Relaxed structures: Cs2NaYBr6

Biaxial strain was applied to Cs2NaYBr6 in the (001) plane. Positive strain is tensile. The atoms and the rest of the lattice relaxed, so that the only stress is the imposed one.

Cs2NaYBr6 (Fm-3m), relaxed in PBEsol (VASP):
{"group": "Fm-3m", "cell": {"a": 11.221}, "sites": [["Br", "24e", 0, 0, 0.2453], ["Cs", "8c", 0.25, 0.25, 0.25], ["Na", "4b", 0, 0, 0.5], ["Y", "4a", 0, 0, 0]]}

Cs2NaYBr6 (Fm-3m), relaxed in LDA (Quantum ESPRESSO):
{"group": "Fm-3m", "cell": {"a": 10.962}, "sites": [["Br", "24e", 0, 0, 0.248], ["Cs", "8c", 0.25, 0.25, 0.25], ["Na", "4b", 0, 0, 0.5], ["Y", "4a", 0, 0, 0]]}

Cs2NaYBr6 (Fm-3m), relaxed in rSCAN (VASP):
{"group": "Fm-3m", "cell": {"a": 11.313}, "sites": [["Br", "24e", 0, 0, 0.2454], ["Cs", "8c", 0.25, 0.25, 0.25], ["Na", "4b", 0, 0, 0.5], ["Y", "4a", 0, 0, 0]]}

Cs2NaYBr6 (Fm-3m), relaxed in BLYP (SIESTA):
{"group": "Fm-3m", "cell": {"a": 11.567}, "sites": [["Br", "24e", 0, 0, 0.244], ["Cs", "8c", 0.25, 0.25, 0.25], ["Na", "4b", 0, 0, 0.5], ["Y", "4a", 0, 0, 0]]}

Cs2NaYBr6 (Fm-3m), -0.8% biaxial strain in the (001) plane, relaxed in PBEsol (VASP):
{"group": "I4/mmm", "cell": {"a": 7.871, "c": 11.261}, "sites": [["Br", "4e", 0, 0, 0.2447], ["Br", "8h", 0.2463, 0.2463, 0], ["Cs", "4d", 0, 0.5, 0.25], ["Na", "2b", 0, 0, 0.5], ["Y", "2a", 0, 0, 0]]}

Cs2NaYBr6 (Fm-3m), -0.8% biaxial strain in the (001) plane, relaxed in rSCAN (VASP):
{"group": "I4/mmm", "cell": {"a": 7.938, "c": 11.358}, "sites": [["Br", "4e", 0, 0, 0.2448], ["Br", "8h", 0.2465, 0.2465, 0], ["Cs", "4d", 0, 0.5, 0.25], ["Na", "2b", 0, 0, 0.5], ["Y", "2a", 0, 0, 0]]}

Cs2NaYBr6 (Fm-3m), -0.8% biaxial strain in the (001) plane, relaxed in BLYP (SIESTA):
{"group": "I4/mmm", "cell": {"a": 8.114, "c": 11.626}, "sites": [["Br", "4e", 0, 0, 0.2432], ["Br", "8h", 0.2451, 0.2451, 0], ["Cs", "4d", 0, 0.5, 0.25], ["Na", "2b", 0, 0, 0.5], ["Y", "2a", 0, 0, 0]]}

Cs2NaYBr6 (Fm-3m), +0.8% biaxial strain in the (001) plane, relaxed in PBEsol (VASP):
{"group": "I4/mmm", "cell": {"a": 7.998, "c": 11.183}, "sites": [["Br", "4e", 0, 0, 0.2458], ["Br", "8h", 0.2441, 0.2441, 0], ["Cs", "4d", 0, 0.5, 0.25], ["Na", "2b", 0, 0, 0.5], ["Y", "2a", 0, 0, 0]]}

Cs2NaYBr6 (Fm-3m), +0.8% biaxial strain in the (001) plane, relaxed in rSCAN (VASP):
{"group": "I4/mmm", "cell": {"a": 8.066, "c": 11.269}, "sites": [["Br", "4e", 0, 0, 0.246], ["Br", "8h", 0.2443, 0.2443, 0], ["Cs", "4d", 0, 0.5, 0.25], ["Na", "2b", 0, 0, 0.5], ["Y", "2a", 0, 0, 0]]}

Cs2NaYBr6 (Fm-3m), +0.8% biaxial strain in the (001) plane, relaxed in BLYP (SIESTA):
{"group": "I4/mmm", "cell": {"a": 8.245, "c": 11.506}, "sites": [["Br", "4e", 0, 0, 0.2449], ["Br", "8h", 0.2428, 0.2428, 0], ["Cs", "4d", 0, 0.5, 0.25], ["Na", "2b", 0, 0, 0.5], ["Y", "2a", 0, 0, 0]]}

Cs2NaYBr6 (Fm-3m), +1.6% biaxial strain in the (001) plane, relaxed in PBEsol (VASP):
{"group": "I4/mmm", "cell": {"a": 8.062, "c": 11.147}, "sites": [["Br", "4e", 0, 0, 0.2463], ["Br", "8h", 0.243, 0.243, 0], ["Cs", "4d", 0, 0.5, 0.25], ["Na", "2b", 0, 0, 0.5], ["Y", "2a", 0, 0, 0]]}

Cs2NaYBr6 (Fm-3m), +1.6% biaxial strain in the (001) plane, relaxed in LDA (Quantum ESPRESSO):
{"group": "I4/mmm", "cell": {"a": 7.876, "c": 10.891}, "sites": [["Br", "4e", 0, 0, 0.2488], ["Br", "8h", 0.2459, 0.2459, 0], ["Cs", "4d", 0, 0.5, 0.25], ["Na", "2b", 0, 0, 0.5], ["Y", "2a", 0, 0, 0]]}

Cs2NaYBr6 (Fm-3m), +1.6% biaxial strain in the (001) plane, relaxed in rSCAN (VASP):
{"group": "I4/mmm", "cell": {"a": 8.13, "c": 11.23}, "sites": [["Br", "4e", 0, 0, 0.2466], ["Br", "8h", 0.2431, 0.2431, 0], ["Cs", "4d", 0, 0.5, 0.25], ["Na", "2b", 0, 0, 0.5], ["Y", "2a", 0, 0, 0]]}

Cs2NaYBr6 (Fm-3m), +1.6% biaxial strain in the (001) plane, relaxed in BLYP (SIESTA):
{"group": "I4/mmm", "cell": {"a": 8.31, "c": 11.452}, "sites": [["Br", "4e", 0, 0, 0.2457], ["Br", "8h", 0.2416, 0.2416, 0], ["Cs", "4d", 0, 0.5, 0.25], ["Na", "2b", 0, 0, 0.5], ["Y", "2a", 0, 0, 0]]}

Cs2NaYBr6 (Fm-3m), +1.6% biaxial strain in the (001) plane, other dimensions held, relaxed in PBEsol (VASP):
{"group": "I4/mmm", "cell": {"a": 8.062, "c": 11.221}, "sites": [["Br", "4e", 0, 0, 0.2454], ["Br", "8h", 0.243, 0.243, 0], ["Cs", "4d", 0, 0.5, 0.25], ["Na", "2b", 0, 0, 0.5], ["Y", "2a", 0, 0, 0]]}

Cs2NaYBr6 (Fm-3m), +1.6% biaxial strain in the (001) plane, other dimensions held, relaxed in rSCAN (VASP):
{"group": "I4/mmm", "cell": {"a": 8.13, "c": 11.316}, "sites": [["Br", "4e", 0, 0, 0.2455], ["Br", "8h", 0.2431, 0.2431, 0], ["Cs", "4d", 0, 0.5, 0.25], ["Na", "2b", 0, 0, 0.5], ["Y", "2a", 0, 0, 0]]}

Cs2NaYBr6 (Fm-3m), +1.6% biaxial strain in the (001) plane, other dimensions held, relaxed in BLYP (SIESTA):
{"group": "I4/mmm", "cell": {"a": 8.31, "c": 11.568}, "sites": [["Br", "4e", 0, 0, 0.2443], ["Br", "8h", 0.2417, 0.2417, 0], ["Cs", "4d", 0, 0.5, 0.25], ["Na", "2b", 0, 0, 0.5], ["Y", "2a", 0, 0, 0]]}
